Orthorhombic CoPdNiSi6 from first principles

The starting structure is that of NiSi2 (Fm-3m), with 1/3 of the Ni replaced by Pd and 1/3 of the Ni replaced by Co in one ordered arrangement.

How was it computed?
r2SCAN: meta-GGA DFT (VASP), gave the structure
PBEsol: plane-wave DFT (VASP), relaxed for itself
MACE-MPA-0: machine-learned potential, relaxed for itself

Computing times, on virtual CPUs of a shared AMD EPYC server
Method | k-points | One run
r2SCAN (VASP) | 9×9×9 | not given
r2SCAN (GPAW) | 9×9×9 | 20 min on 8 CPUs
PBEsol (VASP) | 9×9×9 | not given
MACE-MPA-0 | n/a | under 1 s on 1 CPU
One run is the wall time to compute the 9-atom cell from scratch, at fixed geometry with those k-points, plus any analysis of its bands, orbitals and charges, which differs between methods.

The properties listed below are for a state with no moment on Co or Ni. The density of states is a broadened average over interpolated bands, and can be 20% or more from the value at the Fermi level itself.

Where are the atoms?
The crystal is orthorhombic (Imm2). Its primitive cell in POSCAR format:
CoPdNiSi6
1.0
-3.827 0 0
0 5.5851 0
1.9135 -2.7926 -5.7441
Si Co Ni Pd
6 1 1 1
Direct
0.506 0.2406 0.0119
0.506 0.7714 0.0119
0.1589 0.8994 0.3178
0.1589 0.4183 0.3178
0.8352 0.6089 0.6704
0.8352 0.0615 0.6704
0.0023 0.0023 0.0046
0.6646 0.6646 0.3292
0.3329 0.3329 0.6658

What is known of its stability?
At 0 K, MACE-MPA-0 finds no imaginary vibration in a supercell of 72 atoms.

What does the calculation predict?
Property | r2SCAN | PBEsol | MACE-MPA-0
Formation energy (eV/atom) | −0.328 | −0.459 | −0.344
Volume per atom (Å³) | 13.64 | 13.63 | 14.14
Bulk modulus (GPa) | n/a | n/a | 156
Density of states at E_F (states/eV per atom) | 0.14 | 0.17 | n/a

It has no band gap in r2SCAN.